Relaxed structures: HfTi3Si2C6

A uniaxial stress strained HfTi3Si2C6 along [11-20]. Positive strain is tensile. Indices refer to the conventional cell of the ordered crystal (P3m1). The atoms and the rest of the lattice relaxed, so that the only stress is the imposed one.

HfTi3Si2C6 (P3m1), +0.8% uniaxial strain along [11-20], relaxed in PBEsol (GPAW):
{"group": "Cm", "cell": {"a": 5.659, "b": 3.302, "c": 16.089, "beta": 90.04}, "sites": [["C", "2a", 0.0009, 0, 0.4694], ["C", "2a", 0.1657, 0.5, 0.9641], ["C", "2a", 0.1659, 0.5, 0.2777], ["C", "2a", 0.3309, 0, 0.1123], ["C", "2a", 0.3355, 0, 0.6391], ["C", "2a", 0.4999, 0.5, 0.7919], ["Hf", "2a", 0.0009, 0, 0.3327], ["Si", "2a", 0.0017, 0, 0.6727], ["Si", "2a", 0.3318, 0, 0.9968], ["Ti", "2a", 0.1655, 0.5, 0.8354], ["Ti", "2a", 0.1657, 0.5, 0.1516], ["Ti", "2a", 0.3356, 0, 0.5102]]}

HfTi3Si2C6 (P3m1), +1.6% uniaxial strain along [11-20], relaxed in PBEsol (GPAW):
{"group": "Cm", "cell": {"a": 5.644, "b": 3.328, "c": 16.052, "beta": 90.05}, "sites": [["C", "2a", 0.0029, 0, 0.4694], ["C", "2a", 0.1644, 0.5, 0.9643], ["C", "2a", 0.1645, 0.5, 0.2777], ["C", "2a", 0.3279, 0, 0.1126], ["C", "2a", 0.3382, 0, 0.6391], ["C", "2a", 0.4999, 0.5, 0.7921], ["Hf", "2a", 0.0011, 0, 0.3325], ["Si", "2a", 0.0039, 0, 0.6727], ["Si", "2a", 0.3299, 0, 0.9968], ["Ti", "2a", 0.1642, 0.5, 0.1514], ["Ti", "2a", 0.1643, 0.5, 0.8353], ["Ti", "2a", 0.3388, 0, 0.51]]}

HfTi3Si2C6 (P3m1), +2.4% uniaxial strain along [11-20], relaxed in PBEsol (GPAW):
{"group": "Cm", "cell": {"a": 5.628, "b": 3.354, "c": 16.015, "beta": 90.01}, "sites": [["C", "2a", 0.0001, 0, 0.7923], ["C", "2a", 0.0059, 0, 0.4695], ["C", "2a", 0.1624, 0.5, 0.2777], ["C", "2a", 0.1627, 0.5, 0.9645], ["C", "2a", 0.3242, 0, 0.1129], ["C", "2a", 0.3417, 0, 0.6391], ["Hf", "2a", 0.0007, 0, 0.3322], ["Si", "2a", 0.0067, 0, 0.6727], ["Si", "2a", 0.3276, 0, 0.9969], ["Ti", "2a", 0.1619, 0.5, 0.1511], ["Ti", "2a", 0.1632, 0.5, 0.8352], ["Ti", "2a", 0.343, 0, 0.5097]]}

HfTi3Si2C6 (P3m1), +2.4% uniaxial strain along [11-20], other dimensions held, relaxed in PBEsol (GPAW):
{"group": "Cm", "cell": {"a": 5.674, "b": 3.354, "c": 16.125, "beta": 90.0}, "sites": [["C", "2a", 0.0003, 0, 0.2078], ["C", "2a", 0.0054, 0, 0.5308], ["C", "2a", 0.1626, 0.5, 0.7221], ["C", "2a", 0.1636, 0.5, 0.0357], ["C", "2a", 0.3263, 0, 0.8872], ["C", "2a", 0.3397, 0, 0.3612], ["Hf", "2a", 0.4995, 0.5, 0.6678], ["Si", "2a", 0.0053, 0, 0.3272], ["Si", "2a", 0.3291, 0, 0.0028], ["Ti", "2a", 0.1627, 0.5, 0.8485], ["Ti", "2a", 0.1643, 0.5, 0.1648], ["Ti", "2a", 0.3413, 0, 0.4904]]}
